Relaxed structures: MgZnO2

In MgZnO2, one Mg atom in 7 was replaced by Li, Ag or In. All runs used one cell of 28 atoms, in which the atoms and the lattice relaxed.

Li substituting for Mg in MgZnO2 (R-3m), 1 in 7, spin-polarized, relaxed in PBEsol (VASP):
{"group": "R-3", "cell": {"a": 7.932, "c": 14.593}, "sites": [["Li", "3a", 0, 0, 0], ["Mg", "18f", 0.0496, 0.2413, 0.667], ["O", "6c", 0, 0, 0.2525], ["O", "18f", 0.0466, 0.2373, 0.414], ["O", "18f", 0.0472, 0.2437, 0.9161], ["Zn", "3b", 0, 0, 0.5], ["Zn", "18f", 0.0482, 0.2354, 0.1647]]}

Ag substituting for Mg in MgZnO2 (R-3m), 1 in 7, spin-polarized, relaxed in PBEsol (VASP):
{"group": "R-3", "cell": {"a": 8.025, "c": 14.73}, "sites": [["Ag", "3a", 0, 0, 0], ["Mg", "18f", 0.0457, 0.8092, 0.6677], ["O", "6c", 0, 0, 0.2503], ["O", "18f", 0.0425, 0.8076, 0.4131], ["O", "18f", 0.0495, 0.7941, 0.9138], ["Zn", "3b", 0, 0, 0.5], ["Zn", "18f", 0.0555, 0.8161, 0.1653]]}

In substituting for Mg in MgZnO2 (R-3m), 1 in 7, relaxed in PBEsol (VASP):
{"group": "R-3", "cell": {"a": 8.081, "c": 14.825}, "sites": [["In", "3a", 0, 0, 0], ["Mg", "18f", 0.0439, 0.233, 0.6676], ["O", "6c", 0, 0, 0.2511], ["O", "18f", 0.044, 0.2357, 0.4133], ["O", "18f", 0.0482, 0.2482, 0.9169], ["Zn", "3b", 0, 0, 0.5], ["Zn", "18f", 0.0554, 0.2429, 0.168]]}
